Computed properties of CoNi3SiPb3 (Pm)

This crystal was derived from CoNi3SiGe3 (Pm; itself made from NiGe by substitution) by replacing Ge by Pb.

The geometry is from PBEsol (VASP, 500 eV cutoff) under symmetry constraints. Values from the machine-learned potential MACE-MPA-0 follow a separate relaxation.

Computing times, on virtual CPUs of a shared server
Method | k-points | One run
PBEsol (VASP) | 7×12×7 | 2.7 min on 6 CPUs
r2SCAN (VASP) | 7×12×7 | 3.7 min on 16 CPUs
MACE-MPA-0 | n/a | under 1 s on 1 CPU
One run is the wall time to compute the 8-atom cell from scratch, at fixed geometry with those k-points, plus any analysis of its bands, orbitals and charges, which differs between methods.

The density of states is a broadened average over interpolated bands, and can be 20% or more from the value at the Fermi level itself. The properties listed below are for a state with no moment on Co or Ni.

The crystal is monoclinic (Pm). Its primitive cell in JSON:
{"lattice_angstrom": [[6.0352, 0.0, -0.0987], [0.0, -3.5359, 0.0], [0.1222, 0.0, -6.2758]], "species": ["Si", "Co", "Ni", "Ni", "Ni", "Pb", "Pb", "Pb"], "fractional": [[0.212, 0.0, 0.4043], [0.4478, 0.5, 0.3265], [0.4607, 0.0, 0.6525], [0.035, 0.0, 0.7523], [0.0364, 0.5, 0.2493], [0.7317, 0.0, 0.1005], [0.3005, 0.5, 0.9228], [0.7761, 0.5, 0.5918]]}

Property | Method and value
Formation energy (eV/atom) | PBEsol gives 0.026, MACE-MPA-0 gives 0.066
Volume per atom (Å³) | PBEsol gives 16.74, MACE-MPA-0 gives 18.00
Bulk modulus (GPa) | MACE-MPA-0 gives 76
Density of states at E_F (states/eV per atom) | PBEsol gives 0.50

It has no band gap in PBEsol, and the states at the Fermi level are mainly Ni d and Co d.

At 0 K, MACE-MPA-0 finds it unstable, with imaginary vibration in a supercell of 64 atoms (down to 61i cm⁻¹). In PBEsol it is unstable against its elements.